Computed properties of W3Mo5N8 (Pm)

The starting structure is that of MoN (P6_3/mmc), with 3/8 of the Mo replaced by W in one ordered arrangement.

The DFT code relaxed the cell in LDA, with the DFT code's soft PAW datasets, plane waves to 420 eV, Gaussian smearing of 0.1 eV. A copy was also relaxed with the machine-learned potential PET-OMAD-S and r2SCAN.

Computing times, on virtual CPUs of a shared Intel Xeon (Granite Rapids) server
Method | k-points | One run
LDA | 7×11×3 | 2 min on 2 CPUs
r2SCAN | 7×11×3 | 63 s on 2 CPUs
PET-OMAD-S | n/a | under 1 s on 1 CPU
One run is the wall time to compute the 16-atom cell from scratch, at fixed geometry with those k-points, plus any analysis of its bands, orbitals and charges, which differs between methods.

The density of states is a broadened average over interpolated bands, and can be 20% or more from the value at the Fermi level itself.

The crystal is monoclinic (Pm). Its primitive cell in fractional coordinates:
a, b, c = 4.887, 2.813, 11.3 Å; α, β, γ = 90°, 90°, 90°
N 0.1699 0.5 0.3719
N 0.3327 0 0.6285
N 0.3286 0 0.8713
N 0.1655 0.5 0.1281
N 0.6646 0 0.3716
N 0.8327 0.5 0.6303
N 0.8374 0.5 0.8699
N 0.6692 0 0.1285
Mo 0.0002 0 0.2506
Mo 0.9991 0 0.4988
Mo 0.5002 0.5 0.2494
Mo 0.4991 0.5 0.7506
Mo 0.5005 0.5 0.0005
W 0.0009 0 0.7494
W 0.9991 0 0.0011
W 0.5003 0.5 0.4995

Property | Method and value
Formation energy (eV/atom) | LDA gives −0.729, PET-OMAD-S gives −0.524, r2SCAN gives −0.414
Bulk modulus (GPa) | PET-OMAD-S gives 357
Density of states within 0.4 eV of E_F (states/eV per atom) | LDA gives 0.37, r2SCAN gives 0.35

At 0 K, LDA finds no imaginary vibration at the zone centre.